Relaxed structures: YScIn2N4

The Sc and In atoms of YScIn2N4 were arranged in different patterns on the sites that they share. All patterns used one cell of 16 atoms with 6 of these sites, and the atoms and the lattice relaxed.

YScIn2N4 (Cmmm), relaxed in PBEsol (GPAW):
{"group": "Cmmm", "cell": {"a": 6.577, "b": 9.343, "c": 3.288}, "sites": [["In", "4e", 0.25, 0.25, 0], ["N", "4g", 0.2391, 0, 0], ["N", "4j", 0, 0.2436, 0.5], ["Sc", "2d", 0, 0, 0.5], ["Y", "2c", 0, 0.5, 0.5]]}

YScIn2N4 (Imma), Imma order with 46% unlike pairs, relaxed in PBEsol (GPAW):
{"group": "Imma", "cell": {"a": 6.557, "b": 6.611, "c": 9.303}, "sites": [["In", "4a", 0, 0, 0], ["In", "4c", 0.25, 0.25, 0.25], ["N", "8h", 0, 0.0097, 0.7513], ["N", "8i", 0.2476, 0.25, 0.9953], ["Sc", "4d", 0.25, 0.25, 0.75], ["Y", "4b", 0, 0, 0.5]]}
